CdGd3O (R-3m)

CdGd3O was modelled from MgGd3O (Pm-3m) by replacing Mg by Cd.

PBEsol: plane-wave DFT (our DFT code), gave the structure
HSE06: hybrid DFT (our DFT code), relaxed for itself
PBEsol+U: plane-wave DFT (VASP; U = 6 eV on Gd f), at the PBEsol geometry

Computing times, on virtual CPUs of a shared AMD EPYC server
Method | k-points | One run
PBEsol (our DFT code) | 7×7×7 | 82 s on 1 CPU
PBEsol+U (VASP) | 7×7×7 | not given
r2SCAN (our DFT code) | 7×7×7 | 80 s on 2 CPUs
SCAN+rVV10 (VASP) | 7×7×7 | not given
HSE06 (our DFT code) | 7×7×7 | 56 s on 16 CPUs
One run is the wall time to compute the 10-atom cell from scratch, at fixed geometry with those k-points, plus any analysis of its bands, orbitals and charges, which differs between methods.

The relaxed crystal lies within 0.1 Å of the higher symmetry Pm-3m. In a test of crystals so near a higher symmetry, about one in twenty had stopped over 1 meV per atom short of its minimum. PBEsol: Without U the 4f levels lie too near the Fermi level. HSE06: An open 4f shell can settle in one of several states, which need not be the lowest. PBEsol+U: An open 4f shell can settle in one of several states. HSE06 tends to make a metal's bands too wide and its moments too large, so a GGA is often nearer to measurement. The density of states is a broadened average over interpolated bands, and can be 20% or more from the value at the Fermi level itself. Bulk CdGd3O was computed with one antiparallel order, which can lower its symmetry. At its relaxed geometry under PBEsol, the parallel order ends within 15 meV per magnetic atom, so the true order is left open.

data_CdGd3O
_symmetry_space_group_name_H-M 'R-3m'
_symmetry_Int_Tables_number 166
_cell_length_a 6.737
_cell_length_b 6.737
_cell_length_c 8.299
_cell_angle_alpha 90
_cell_angle_beta 90
_cell_angle_gamma 120
loop_
_atom_site_label
_atom_site_fract_x
_atom_site_fract_y
_atom_site_fract_z
O1 0 0 0.5
Cd1 0 0 0
Gd1 0 0.5 0

At 0 K, PBEsol finds no imaginary vibration at the zone centre, though r2SCAN in our DFT code finds a vibration that is very soft or unstable.

Property | PBEsol | HSE06 | PBEsol+U
Formation energy (eV/atom) | −1.371 | −1.276 | n/a
Volume per atom (Å³) | 21.75 | 22.89 | n/a
Bulk modulus (GPa) | 80 | n/a | n/a
Density of states within 0.4 eV of E_F (states/eV per atom) | 1.15 | 0.50 | 0.62
Shear modulus (GPa) | 48 | n/a | n/a

It has no band gap in PBEsol, and the states at the Fermi level are mainly Gd d and Gd f. It has none in HSE06 either. The machine-learned potential SevenNet-0 disagrees on the shear modulus, giving 27 GPa.